Crystal record: SrCuZn2Ga (Imm2)

The starting structure is a calculated one from the Alexandria database (agm005004037).

Structure relaxed by r2SCAN in our DFT code. Relaxed separately: the hybrid HSE06 (our DFT code).

Computing times, on virtual CPUs of a shared AMD EPYC server
Method | k-points | One run
r2SCAN (our DFT code) | 9×9×9 | 73 s on 1 CPU
r2SCAN (VASP) | 9×9×9 | not given
r2SCAN+SOC (our DFT code) | 9×9×9 | 2.9 min on 2 CPUs
OFR2 (VASP) | 9×9×9 | not given
HSE06 (our DFT code) | 7×7×7 | 92 s on 4 CPUs
HSE12+SOC (our DFT code) | 7×7×7 | 2.8 min on 16 CPUs
One run is the wall time to compute the 5-atom cell from scratch, at fixed geometry with those k-points, plus any analysis of its bands, orbitals and charges, which differs between methods.

The plasma energy is the unscreened one, from the bands' slopes on the Fermi surface, which was sampled on a fine grid of its own, and not on the k-mesh. It is not the plasmon's energy, which is shifted by transitions between bands. Among metals that have been measured, Drude fits to optical data mostly come within 10% of such values for simple and noble metals. They are up to about 40% lower for transition metals and their compounds, and lower still for strongly correlated ones. The mean over directions is a root mean square. The product ρλ of resistivity and mean free path follows from the Fermi surface alone, which was sampled on a fine grid of its own, and not on the k-mesh. It assumes one mean free path λ for all electrons, and gives neither ρ nor λ by itself. The smaller it is, the less resistivity a thin film's or wire's surfaces add. As a guide to real films it is rough: among metals that have been measured, fits to resistivity against thickness match it for some, and are larger for most, at times tenfold. The mean over directions is a harmonic one. HSE06 tends to make a metal's bands too wide and its moments too large, so a GGA is often nearer to measurement.

data_SrCuZn2Ga
_symmetry_space_group_name_H-M 'Imm2'
_symmetry_Int_Tables_number 44
_cell_length_a 4.299
_cell_length_b 4.319
_cell_length_c 10.458
_cell_angle_alpha 90
_cell_angle_beta 90
_cell_angle_gamma 90
loop_
_atom_site_label
_atom_site_fract_x
_atom_site_fract_y
_atom_site_fract_z
Cu1 0 0 0.6258
Zn1 0 0 0.3837
Zn2 0.5 0 0.2459
Ga1 0 0.5 0.2444
Sr1 0 0 0.9996

Property | Method and value
Formation energy (eV/atom) | r2SCAN gives −0.259, HSE06 gives −0.227
Volume per atom (Å³) | r2SCAN gives 19.42, HSE06 gives 20.22
Drude plasma energy (mean over directions), in eV | r2SCAN gives 5.77
Resistivity times mean free path, ρλ (mean over directions), in 10⁻¹⁶ Ω m² | r2SCAN gives 11.6

It has no band gap in r2SCAN. It has none in HSE06 or HSE12+SOC either.

At 0 K, HSE06 finds no imaginary vibration at the zone centre.